Relaxed structures: GeSb2SeTe3

In a sheet of GeSb2SeTe3, every Sb atom was replaced by Sc or Bi. Each began in the structure of GeSb2SeTe3, and the atoms and the in-plane lattice relaxed within its symmetry.

A sheet of GeSb2SeTe3, relaxed in PBE (GPAW):
7
Lattice="2.097 3.632 0 -4.1939 0 0 0 0 23.9635" pbc="T T F"
Te 0 0 6.475
Sb -2.097 1.211 8.23
Te 0 2.421 10.274
Sb 0 0 12.335
Te -2.097 1.211 14.108
Ge 0 2.421 16.356
Se 0 0 17.512

A sheet of GeSc2SeTe3, relaxed in PBE (GPAW):
7
Lattice="2.0207 3.5 0 -4.0415 0 0 0 0 24.0244" pbc="T T F"
Te 0 0 6.739
Sc -2.021 1.167 8.329
Te 0 2.333 10.267
Sc 0 0 12.161
Te -2.021 1.167 13.8
Ge 0 2.333 16.412
Se 0 0 17.681

A sheet of GeBi2SeTe3, relaxed in PBE (GPAW):
7
Lattice="2.1382 3.7034 0 -4.2764 0 0 0 0 24.7793" pbc="T T F"
Te 0 0 6.736
Bi -2.138 1.234 8.531
Te 0 2.469 10.657
Bi 0 0 12.791
Te -2.138 1.234 14.611
Ge 0 2.469 16.843
Se 0 0 17.951
